Relaxed structures: InPb

Films of InPb with (11-20) faces were cut to different thicknesses. Each has the bulk's composition, and bare surfaces. Indices refer to the conventional cell of the ordered crystal (R-3m). On the cubic axes of the simpler crystal in which In and Pb aren't told apart, (11-20) is of the type {110}. The in-plane lattice was held at the bulk's, and all atoms relaxed.

The (11-20) surface of InPb (R-3m), 3.5 Å film, relaxed in PBE (VASP):
4
Lattice="5.9986 0.0001 0 -2.0445 5.7105 0 0 0 14.7509" pbc="T T F"
Pb 2.999 0 6.672
In -1.022 2.855 6.828
In 0 0 7.923
Pb 1.977 2.855 8.079

The (11-20) surface of InPb (R-3m), 7.0 Å film, relaxed in PBE (VASP):
8
Lattice="5.9986 0.0001 0 -2.0445 5.7105 0 0 0 18.2528" pbc="T T F"
Pb 2.999 0 6.745
In -1.022 2.855 6.779
In 0 0 8.11
Pb 1.977 2.855 8.249
Pb 2.999 0 10.003
In -1.022 2.855 10.142
In 0 0 11.474
Pb 1.977 2.855 11.508

The (11-20) surface of InPb (R-3m), 10.5 Å film, relaxed in PBE (VASP):
12
Lattice="5.9986 0.0001 0 -2.0445 5.7105 0 0 0 21.7547" pbc="T T F"
Pb 2.999 0 6.657
In -1.022 2.855 6.787
In 0 0 8.175
Pb 1.977 2.855 8.188
Pb 2.999 0 10.013
In -1.022 2.855 10.085
In 0 0 11.669
Pb 1.977 2.855 11.742
Pb 2.999 0 13.567
In -1.022 2.855 13.58
In 0 0 14.968
Pb 1.977 2.855 15.097

The (11-20) surface of InPb (R-3m), 14.0 Å film, relaxed in PBE (VASP):
16
Lattice="5.9986 0.0001 0 -2.0445 5.7105 0 0 0 25.2566" pbc="T T F"
Pb 2.999 0 6.756
In -1.022 2.855 6.846
In 0 0 8.2
Pb 1.977 2.855 8.29
Pb 2.999 0 10.017
In -1.022 2.855 10.156
In 0 0 11.706
Pb 1.977 2.855 11.696
Pb 2.999 0 13.56
In -1.022 2.855 13.55
In 0 0 15.1
Pb 1.977 2.855 15.239
Pb 2.999 0 16.967
In -1.022 2.855 17.056
In 0 0 18.41
Pb 1.977 2.855 18.5
